Relaxed structures: Pd3PtGe2

Films of Pd3PtGe2 with (001) faces were cut to different thicknesses. Each has the bulk's composition, and bare surfaces. Indices refer to the conventional cell of the ordered crystal (C2/c). On the tetragonal axes of the simpler crystal in which Pd and Pt aren't told apart, (001) is of the type {100}. The in-plane lattice was held at the bulk's, and all atoms relaxed.

The (001) surface of Pd3PtGe2 (C2/c), 3.8 Å film, relaxed in r2SCAN:
12
Lattice="7.4614 0.0216 0 -3.5371 6.5698 0 0 0 14.9537" pbc="T T F"
Pd 0.519 0.869 6.393
Pt 2.456 4.057 6.536
Ge 4.797 4.941 6.516
Ge 2.853 1.65 6.589
Pd 4.927 0.381 6.937
Pd -0.484 3.674 6.958
Pd 4.497 2.937 8.016
Pd -1.09 6.192 7.996
Ge 6.571 1.668 8.365
Ge 1.09 4.946 8.438
Pt 3.431 5.83 8.418
Pd 1.443 2.427 8.561

The (001) surface of Pd3PtGe2 (C2/c), 3.8 Å film, relaxed in PBEsol:
12
Lattice="7.4272 0.0043 0 -3.536 6.5314 0 0 0 14.9537" pbc="T T F"
Pd 0.504 0.868 6.407
Pt 2.414 4.037 6.536
Ge 4.776 4.897 6.489
Ge 2.847 1.622 6.584
Pd 4.914 0.35 6.957
Pd -0.481 3.652 6.956
Pd 4.46 2.922 7.997
Pd -1.109 6.148 7.997
Ge 6.526 1.651 8.37
Pt 3.424 5.767 8.418
Pd 1.442 2.401 8.547
Ge 1.062 4.907 8.465

The (001) surface of Pd3PtGe2 (C2/c), 5.7 Å film, relaxed in r2SCAN:
18
Lattice="7.4614 0.0216 0 -3.5371 6.5698 0 0 0 16.8567" pbc="T T F"
Ge 2.814 1.573 6.393
Ge -2.598 4.949 6.449
Pd 0.448 0.846 6.456
Pt 2.707 3.945 6.484
Pd 5.003 0.737 7.015
Pd -0.775 3.435 7.022
Ge 1.071 4.947 8.028
Pd -1.058 6.206 8.014
Pd 1.515 2.447 8.428
Pt 3.442 5.763 8.428
Ge 6.567 1.667 8.829
Pd 4.445 2.939 8.843
Pd 4.68 0.195 9.842
Pd -0.445 3.989 9.835
Pt 0.765 0.685 10.373
Pd 2.414 4.147 10.4
Ge 4.816 4.891 10.408
Ge 2.902 1.721 10.463

The (001) surface of Pd3PtGe2 (C2/c), 5.7 Å film, relaxed in PBEsol (doubtful: this method may have relaxed the cell to another structure than the given one):
18
Lattice="7.4272 0.0043 0 -3.536 6.5314 0 0 0 16.8567" pbc="T T F"
Pd 0.564 0.781 6.47
Ge 2.874 1.657 6.491
Pt 2.487 4.046 6.512
Ge 4.794 4.846 6.503
Pd 4.885 0.422 6.959
Pd -0.577 3.656 6.954
Pd -1.084 6.185 8.326
Ge 6.524 1.656 8.419
Pd 1.493 2.432 8.428
Ge 1.037 4.91 8.438
Pt 3.425 5.707 8.428
Pd 4.392 2.912 8.531
Pd 4.876 0.407 9.898
Pd -0.57 3.667 9.903
Pt 0.548 0.788 10.345
Ge 2.833 1.586 10.366
Pd 2.501 4.035 10.387
Ge -2.592 4.91 10.354

The (001) surface of Pd3PtGe2 (C2/c), 7.6 Å film, relaxed in r2SCAN:
24
Lattice="7.4614 0.0216 0 -3.5371 6.5698 0 0 0 18.7596" pbc="T T F"
Pd 0.575 0.81 6.402
Ge 4.804 4.906 6.449
Ge 2.898 1.678 6.482
Pt 2.513 4.061 6.493
Pd 4.922 0.449 6.986
Pd -0.613 3.685 7.011
Pd -1.053 6.244 8.32
Ge 6.566 1.669 8.384
Pd 1.506 2.423 8.437
Ge 1.055 4.964 8.361
Pt 3.497 5.763 8.39
Pd 4.437 2.893 8.495
Pd -0.512 3.7 10.264
Pd 2.42 4.169 10.323
Pd 4.979 0.349 10.439
Pt 0.428 0.83 10.37
Ge 2.87 1.628 10.399
Ge -2.641 4.923 10.375
Pd 4.538 2.908 11.749
Pd -0.997 6.143 11.774
Ge -0.879 1.687 12.31
Pt 1.412 2.532 12.267
Ge 1.027 4.915 12.278
Pd 3.35 5.783 12.357

The (001) surface of Pd3PtGe2 (C2/c), 7.6 Å film, relaxed in PBEsol:
24
Lattice="7.4272 0.0043 0 -3.536 6.5314 0 0 0 18.7596" pbc="T T F"
Pd 0.541 0.816 6.436
Ge 2.867 1.671 6.505
Pt 2.426 4.061 6.511
Ge 4.751 4.858 6.463
Pd 4.877 0.424 7.022
Pd -0.616 3.686 7.03
Ge 6.502 1.663 8.407
Pd 1.472 2.419 8.442
Ge 1.004 4.944 8.433
Pt 3.456 5.716 8.4
Pd -1.096 6.214 8.351
Pd 4.388 2.897 8.454
Ge 2.888 1.593 10.327
Pd -0.496 3.64 10.305
Pd 2.42 4.118 10.318
Pd 4.988 0.323 10.409
Pt 0.436 0.821 10.359
Ge -2.61 4.874 10.353
Pd 4.508 2.851 11.73
Pd -0.985 6.113 11.738
Pt 1.466 2.476 12.249
Ge -0.859 1.679 12.297
Ge 1.025 4.866 12.255
Pd 3.351 5.721 12.323
